Relaxed structures: VReS4

A uniaxial stress strained a sheet of VReS4 along a shortest lattice vector. Positive strain is tensile. The atoms and the rest of the lattice relaxed, so that the only stress is the imposed one.

A sheet of VReS4, +1.5% uniaxial strain along a shortest lattice vector, relaxed in PBE (GPAW):
6
Lattice="0 -5.4149 0 3.174 0 0 0 0 16.2532" pbc="T T F"
S 0 -3.631 6.603
S 1.587 -0.882 6.603
Re 1.587 -2.699 8.127
V 0 -0.005 8.127
S 0 -3.631 9.65
S 1.587 -0.882 9.65

A sheet of VReS4, +3% uniaxial strain along a shortest lattice vector, relaxed in PBE (GPAW):
6
Lattice="0 -5.3937 0 3.2209 0 0 0 0 16.2532" pbc="T T F"
S 0 -3.615 6.61
S 1.61 -0.877 6.607
Re 1.61 -2.692 8.127
V 0 -0.01 8.127
S 0 -3.615 9.644
S 1.61 -0.877 9.646

A sheet of VReS4, +4.5% uniaxial strain along a shortest lattice vector, relaxed in PBE (GPAW):
6
Lattice="0 -5.3713 0 3.2678 0 0 0 0 16.2532" pbc="T T F"
S 0 -3.597 6.616
S 1.634 -0.872 6.611
Re 1.634 -2.684 8.127
V 0 -0.015 8.127
S 0 -3.597 9.637
S 1.634 -0.872 9.642

A sheet of VReS4, +4.5% uniaxial strain along a shortest lattice vector, other dimensions held, relaxed in PBE (GPAW):
6
Lattice="0 -5.4334 0 3.2678 0 0 0 0 16.2532" pbc="T T F"
S 0 -3.639 6.621
S 1.634 -0.885 6.617
Re 1.634 -2.712 8.127
V 0 -0.012 8.127
S 0 -3.639 9.632
S 1.634 -0.885 9.636
